Relaxed structures: Si8CGe7

One point defect at a time was put into Si8CGe7: Si vacancy (site 2 of 6); Ge vacancy (site 3 of 5). The perfect cell has 32 atoms. Its lattice was held, and the atoms relaxed.

Si8CGe7 (Pmm2), relaxed in r2SCAN:
{"group": "Pmm2", "cell": {"a": 3.821, "b": 7.649, "c": 10.788}, "sites": [["C", "1c", 0.5, 0, 0.6297], ["Ge", "1c", 0.5, 0, 0.1265], ["Ge", "1d", 0.5, 0.5, 0.1228], ["Ge", "1d", 0.5, 0.5, 0.6274], ["Ge", "2g", 0, 0.2377, 0.8629], ["Ge", "2g", 0, 0.241, 0.3863], ["Si", "1a", 0, 0, 0.0005], ["Si", "1a", 0, 0, 0.5313], ["Si", "1b", 0, 0.5, 0.5013], ["Si", "1b", 0, 0.5, 0.9866], ["Si", "2h", 0.5, 0.2139, 0.7321], ["Si", "2h", 0.5, 0.2461, 0.2557]]}

Si8CGe7 (Pmm2), relaxed in PBEsol:
{"group": "Pmm2", "cell": {"a": 3.819, "b": 7.635, "c": 10.754}, "sites": [["C", "1c", 0.5, 0, 0.628], ["Ge", "1c", 0.5, 0, 0.1265], ["Ge", "1d", 0.5, 0.5, 0.1229], ["Ge", "1d", 0.5, 0.5, 0.628], ["Ge", "2g", 0, 0.2375, 0.8619], ["Ge", "2g", 0, 0.2388, 0.3875], ["Si", "1a", 0, 0, 0.0003], ["Si", "1a", 0, 0, 0.535], ["Si", "1b", 0, 0.5, 0.5008], ["Si", "1b", 0, 0.5, 0.9857], ["Si", "2h", 0.5, 0.2125, 0.7307], ["Si", "2h", 0.5, 0.246, 0.2563]]}

A neutral Si vacancy (site 2 of 6) in Si8CGe7 (Pmm2), 32-atom cell, relaxed in r2SCAN:
31
Lattice="7.6429 0 0 3.8215 -7.6486 0 -3.8215 0 -10.7878" pbc="T T T"
Si 0.069 -7.582 -10.714
Si 3.753 -7.582 -10.714
Ge 1.911 -4.028 -9.491
Ge 5.732 -3.748 -9.461
Ge 1.911 -0.043 -9.457
Ge 1.911 -7.173 -9.199
Si 5.732 -5.775 -8.053
Si 1.911 -1.995 -8.051
Si -1.911 -1.702 -8.042
Ge 3.762 -5.895 -6.687
Ge 7.702 -5.895 -6.687
Ge -0.002 -1.856 -6.635
Ge 3.823 -1.856 -6.635
Si 0.014 -3.884 -5.451
Si 3.808 -3.884 -5.451
Si 0.015 -0.026 -5.045
Si 3.807 -0.026 -5.045
Ge 5.732 -3.869 -4.054
Ge 1.911 -3.84 -4.052
C 1.911 -0.03 -3.972
C 5.732 -0.029 -3.996
Si 5.732 -6.036 -2.892
Si 9.554 -6.035 -2.924
Si 1.911 -1.665 -2.881
Si 5.732 -1.627 -2.857
Ge 3.8 -5.823 -1.495
Ge 7.664 -5.823 -1.495
Ge 3.797 -1.79 -1.43
Ge 7.667 -1.79 -1.43
Si 3.82 -3.828 -0.143
Si 7.645 -3.828 -0.143

A neutral Si vacancy (site 2 of 6) in Si8CGe7 (Pmm2), 32-atom cell, relaxed in PBEsol:
31
Lattice="7.6371 0 0 3.8186 -7.6348 0 -3.8186 0 -10.7536" pbc="T T T"
Si 0.112 -7.558 -10.642
Si 3.707 -7.558 -10.642
Ge 1.909 -4.049 -9.432
Ge 5.728 -3.745 -9.425
Ge 1.909 -0.03 -9.432
Ge 1.909 -7.026 -9.03
Si 5.728 -5.764 -7.995
Si 1.909 -1.99 -8.029
Si -1.909 -1.683 -8.033
Ge 3.666 -5.926 -6.73
Ge 7.79 -5.926 -6.73
Ge -0.005 -1.852 -6.607
Ge 3.824 -1.852 -6.607
Si 0.026 -3.913 -5.468
Si 3.793 -3.913 -5.468
Si 0.005 -0.023 -5.015
Si 3.814 -0.023 -5.015
Ge 5.728 -3.875 -4.065
Ge 1.909 -3.837 -4.039
C 1.909 -0.022 -3.984
C 5.728 -0.036 -3.996
Si 5.728 -6.033 -2.899
Si 9.546 -6.043 -2.92
Si 1.909 -1.649 -2.896
Si 5.728 -1.621 -2.86
Ge 3.803 -5.819 -1.489
Ge 7.653 -5.819 -1.489
Ge 3.787 -1.772 -1.417
Ge 7.669 -1.772 -1.417
Si 3.821 -3.82 -0.145
Si 7.634 -3.82 -0.145

A neutral Ge vacancy (site 3 of 5) in Si8CGe7 (Pmm2), 32-atom cell, relaxed in r2SCAN:
{"group": "Fmm2", "cell": {"a": 7.643, "b": 15.297, "c": 21.576}, "sites": [["C", "8c", 0, 0.2471, 0.3124], ["Ge", "4a", 0, 0, 0.0611], ["Ge", "4a", 0, 0, 0.3133], ["Ge", "4a", 0, 0, 0.5592], ["Ge", "8c", 0, 0.2484, 0.0642], ["Ge", "16e", 0.2437, 0.1233, 0.6965], ["Ge", "16e", 0.2455, 0.1301, 0.9281], ["Si", "8b", 0.25, 0.25, 0.2633], ["Si", "8b", 0.25, 0.25, 0.4989], ["Si", "8c", 0, 0.1228, 0.1313], ["Si", "8c", 0, 0.1258, 0.6276], ["Si", "8c", 0, 0.1424, 0.3652], ["Si", "8c", 0, 0.1435, 0.8575], ["Si", "8d", 0.212, 0, 0.765], ["Si", "8d", 0.2481, 0, 0.9915]]}

A neutral Ge vacancy (site 3 of 5) in Si8CGe7 (Pmm2), 32-atom cell, relaxed in PBEsol:
{"group": "Fmm2", "cell": {"a": 7.637, "b": 15.27, "c": 21.507}, "sites": [["C", "8c", 0, 0.2494, 0.3108], ["Ge", "4a", 0, 0, 0.0601], ["Ge", "4a", 0, 0, 0.3098], ["Ge", "4a", 0, 0, 0.5591], ["Ge", "8c", 0, 0.2474, 0.0651], ["Ge", "16e", 0.243, 0.1205, 0.6984], ["Ge", "16e", 0.2452, 0.1301, 0.9265], ["Si", "8b", 0.25, 0.25, 0.2635], ["Si", "8b", 0.25, 0.25, 0.4985], ["Si", "8c", 0, 0.1209, 0.1328], ["Si", "8c", 0, 0.1254, 0.6285], ["Si", "8c", 0, 0.1388, 0.854], ["Si", "8c", 0, 0.1448, 0.3629], ["Si", "8d", 0.1793, 0, 0.772], ["Si", "8d", 0.2495, 0, 0.9905]]}
